Computed properties of Ti4CS (I-4m2)

The starting structure is that of Ti2N (I4_1/amd), with N replaced by equal parts of C and S in one ordered arrangement.

How was it computed?
We optimised the atoms and lattice with plane-wave PBE in GPAW, keeping the symmetry. For comparison we relaxed it with the machine-learned potential PET-OMat-S.

Computing times, on virtual CPUs of a shared server
Method | k-points | One run
PBE (GPAW) | 11×11×11 | 3.6 min on 2 CPUs
PET-OMat-S | n/a | under 1 s on 1 CPU
One run is the wall time to compute the 6-atom cell from scratch, at fixed geometry with those k-points, plus any analysis of its bands, orbitals and charges, which differs between methods.

The density of states is a broadened average over interpolated bands, and can be 20% or more from the value at the Fermi level itself. The formation energy's elemental references include diamond-cubic C and the S8 molecule.

What does the calculation predict?
Property | PBE | PET-OMat-S
Formation energy (eV/atom) | −0.664 | −0.666
Volume per atom (Å³) | 15.47 | 15.37
Bulk modulus (GPa) | n/a | 123
Density of states at E_F (states/eV per atom) | 0.56 | n/a

It has no band gap in PBE, and the states at the Fermi level are mainly Ti d.

What is known of its stability?
At 0 K, PET-OMat-S finds no imaginary vibration in a supercell of 48 atoms.

Where are the atoms?
The crystal is tetragonal (I-4m2). Its primitive cell in POSCAR format:
Ti4CS
1.0
-2.2321 2.2321 4.656
2.2321 -2.2321 4.656
2.2321 2.2321 -4.656
C S Ti
1 1 4
Direct
0.75 0.25 0.5
0 0 0
0.972 0.472 0.5
0.2479 0.2479 0
0.528 0.028 0.5
0.7521 0.7521 0